Relaxed structures: In2TeSe

In a sheet of In2TeSe, a fraction x of the Se atoms was replaced by S. Every composition used one cell of 12 atoms with 3 of these sites, and the atoms and the in-plane lattice relaxed.

A sheet of In2TeSe, relaxed in r2SCAN (VASP):
12
Lattice="11.0403 0.0062 0 -0.7985 4.1162 0 0 0 18.7911" pbc="T T F"
Te 2.403 0.466 6.501
Se 9.429 1.829 6.793
Se 5.616 3.225 6.83
In 3.237 2.764 7.948
In 10.221 4.118 7.946
In 7.129 1.383 8.056
In 0.077 0.015 10.738
In 3.139 2.745 10.739
In 7.125 1.382 10.853
Se 2.401 0.466 11.923
Te 9.565 1.855 12.231
Te 5.48 3.199 12.272

A sheet of In2TeSe, relaxed in PBEsol (GPAW):
12
Lattice="10.8848 0.006 0 -0.7873 4.0586 0 0 0 18.7911" pbc="T T F"
Te 2.372 0.46 6.512
Se 9.298 1.804 6.781
Se 5.533 3.179 6.817
In 3.191 2.725 7.973
In 10.079 4.061 7.961
In 7.027 1.363 8.067
In 0.073 0.014 10.722
In 3.096 2.706 10.733
In 7.026 1.363 10.831
Se 2.365 0.459 11.941
Te 9.428 1.829 12.226
Te 5.408 3.155 12.266

A sheet of In6Te3Se2S, relaxed in r2SCAN (VASP):
12
Lattice="10.9504 0.0013 0 -0.7938 4.092 0 0 0 18.7757" pbc="T T F"
Te 2.382 0.462 6.478
Se 9.343 1.813 6.796
Se 5.57 3.204 6.849
In 3.192 2.742 7.951
In 10.14 4.09 7.951
In 7.069 1.371 8.092
In 0.117 0.023 10.742
In 3.079 2.72 10.744
In 7.071 1.372 10.89
S 2.387 0.463 11.77
Te 9.524 1.848 12.255
Te 5.4 3.171 12.305

A sheet of In6Te3Se2S, relaxed in PBEsol (GPAW):
12
Lattice="10.7992 0.0018 0 -0.7827 4.0345 0 0 0 18.7757" pbc="T T F"
Te 2.351 0.456 6.489
Se 9.216 1.788 6.783
Se 5.49 3.158 6.835
In 3.147 2.704 7.977
In 10.002 4.034 7.966
In 6.969 1.352 8.1
In 0.112 0.022 10.726
In 3.037 2.682 10.739
In 6.976 1.353 10.866
S 2.353 0.456 11.793
Te 9.389 1.821 12.25
Te 5.333 3.128 12.298

A sheet of In6Te3SeS2, relaxed in r2SCAN (VASP):
12
Lattice="10.8687 -0.0018 0 -0.7891 4.0675 0 0 0 18.7329" pbc="T T F"
Te 2.33 0.452 6.428
Se 5.563 3.189 6.797
S 9.28 1.8 6.928
In 3.176 2.726 7.894
In 10.026 4.055 7.926
In 7.051 1.368 8.063
In 0.099 0.019 10.716
In 3.061 2.704 10.687
In 7.021 1.362 10.862
S 2.372 0.46 11.725
Te 9.453 1.834 12.254
Te 5.351 3.148 12.282

A sheet of In6Te3SeS2, relaxed in PBEsol (GPAW):
12
Lattice="10.7191 -0.0009 0 -0.7779 4.0099 0 0 0 18.7329" pbc="T T F"
Te 2.303 0.447 6.441
Se 5.482 3.144 6.784
S 9.154 1.776 6.912
In 3.132 2.688 7.923
In 9.891 3.999 7.939
In 6.951 1.349 8.071
In 0.093 0.018 10.699
In 3.02 2.666 10.684
In 6.926 1.344 10.838
S 2.337 0.453 11.749
Te 9.319 1.808 12.248
Te 5.284 3.106 12.276

A sheet of In2TeS, relaxed in r2SCAN (VASP):
12
Lattice="10.7926 -0.0038 0 -0.7843 4.0428 0 0 0 18.6901" pbc="T T F"
Te 2.352 0.456 6.389
S 9.183 1.782 6.869
S 5.523 3.169 6.926
In 3.197 2.718 7.873
In 9.953 4.028 7.866
In 6.968 1.352 8.033
In 0.092 0.018 10.658
In 3.047 2.689 10.662
In 6.959 1.35 10.835
S 2.347 0.455 11.698
Te 9.389 1.821 12.215
Te 5.313 3.128 12.281

A sheet of In2TeS, relaxed in PBEsol (GPAW):
12
Lattice="10.6461 -0.0025 0 -0.7732 3.9856 0 0 0 18.6901" pbc="T T F"
Te 2.322 0.451 6.402
S 9.061 1.758 6.854
S 5.445 3.124 6.909
In 3.153 2.679 7.901
In 9.822 3.973 7.881
In 6.872 1.333 8.04
In 0.086 0.017 10.642
In 3.007 2.651 10.66
In 6.867 1.332 10.81
S 2.312 0.449 11.721
Te 9.258 1.796 12.21
Te 5.248 3.086 12.275
